LuSc3Hf2C4 (C2)

This crystal was built from Sc2ZrN2 (Immm) by replacing Zr by Hf, then replacing N by C, then replacing 25% of the Sc by Lu in an ordered pattern.

How was it computed?
The geometry is from r2SCAN (500 eV cutoff) under symmetry constraints. Values from PBEsol and the machine-learned potential PET-MAD-S 1.6 follow a separate relaxation.

Computing times, on virtual CPUs of a shared AMD EPYC server
Method | k-points | One run
r2SCAN | 6×6×6 | 2.2 min on 1 CPU
PBEsol | 6×6×6 | 74 s on 1 CPU
PET-MAD-S 1.6 | n/a | under 1 s on 1 CPU
One run is the wall time to compute the 10-atom cell from scratch, at fixed geometry with those k-points, plus any analysis of its bands, orbitals and charges, which differs between methods.

The formation energy's elemental references include diamond-cubic C. The density of states is a broadened average over interpolated bands, and can be 20% or more from the value at the Fermi level itself.

What does the calculation predict?
Formation energy (eV/atom): r2SCAN gives −0.727, PBEsol gives −0.586, PET-MAD-S 1.6 gives −0.717
Volume per atom (Å³): r2SCAN gives 15.69, PBEsol gives 15.27, PET-MAD-S 1.6 gives 15.63
Bulk modulus (GPa): PBEsol gives 136
Density of states within 0.4 eV of E_F (states/eV per atom): r2SCAN gives 0.35, PBEsol gives 0.44
Shear modulus (GPa): PBEsol gives 98

It has no band gap in r2SCAN.

What is known of its stability?
At 0 K, r2SCAN finds no imaginary vibration at the zone centre, though PET-MAD-S 1.6 finds it unstable, with imaginary vibration at the zone centre (down to 77i cm⁻¹). Its r2SCAN energy of mixing from Sc2HfC2 and Lu2HfC2 in the Immm structure is +6 meV/atom.

Where are the atoms?
The crystal is monoclinic, C2 (No. 5), with a = 5.760 Å, b = 10.074 Å, c = 5.760 Å, β = 110.1°. Its sites are C 4c (0.249, 0.3430, 0.749), 4c (0.245, 0.1589, 0.255); Lu 2a (0, 0.6754, 0); Sc 2b (0, 0.1838, 1/2), 2b (0, 0.8196, 1/2), 2a (0, 0.3178, 0); Hf 2a (0, 0.9995, 0), 2b (0, 0.5003, 1/2).